Crystal record: ScTiCu4In2 (P4/mmm)

The starting structure is a calculated one from the Open Quantum Materials Database.

How was it computed?
Our DFT code relaxed the cell in r2SCAN, with our DFT code's soft PAW datasets, plane waves to 500 eV, Gaussian smearing of 0.1 eV. A copy was also relaxed with the hybrid HSE06 (our DFT code).

Computing times, on virtual CPUs of a shared AMD EPYC server
Method | k-points | One run
r2SCAN (our DFT code) | 9×9×6 | 55 s on 1 CPU
OFR2 (VASP) | 9×9×6 | not given
SCAN (VASP) | 9×9×6 | not given
HSEsol (our DFT code) | 7×7×5 | 39 s on 6 CPUs
HSE06 (our DFT code) | 7×7×5 | 50 s on 6 CPUs
One run is the wall time to compute the 8-atom cell from scratch, at fixed geometry with those k-points, plus any analysis of its bands, orbitals and charges, which differs between methods.

The resistivity is only the part that phonons cause in a perfect, ordered crystal, by the Boltzmann equation with harmonic phonons and no thermal expansion. In tests, half of 74 compounds measured 1.1 to 2 times r2SCAN's value, or 1.2 to 2.1 times PBEsol's, in part from their defects. A quarter measured more, carbides often several times as much, and a few about a third less than was computed. The mean over directions is the inverse of the mean conductivity, and is near a polycrystal's value. HSE06 tends to make a metal's bands too wide and its moments too large, so a GGA is often nearer to measurement.

Where are the atoms?
The crystal is tetragonal (P4/mmm). Its primitive cell in JSON:
{"lattice_angstrom": [[4.4442, 0.0, 0.0], [0.0, 4.4442, 0.0], [0.0, 0.0, 6.2599]], "species": ["Sc", "Ti", "Cu", "Cu", "Cu", "Cu", "In", "In"], "fractional": [[0.0, 0.0, 0.0], [0.5, 0.5, 0.5], [0.0, 0.5, 0.2617], [0.0, 0.5, 0.7383], [0.5, 0.0, 0.2617], [0.5, 0.0, 0.7383], [0.0, 0.0, 0.5], [0.5, 0.5, 0.0]]}

What does the calculation predict?
Property | Method and value
Formation energy (eV/atom) | r2SCAN gives −0.273, HSE06 gives −0.281
Volume per atom (Å³) | r2SCAN gives 15.45, HSE06 gives 15.70
Resistivity from phonons at 300 K (mean over directions), in μΩ cm | r2SCAN gives 14.9
Bulk modulus (GPa) | HSE06 gives 112

It has no band gap in r2SCAN. It has none in HSEsol or HSE06 either.

What is known of its stability?
At 0 K, r2SCAN finds no imaginary vibration in a supercell of 144 atoms.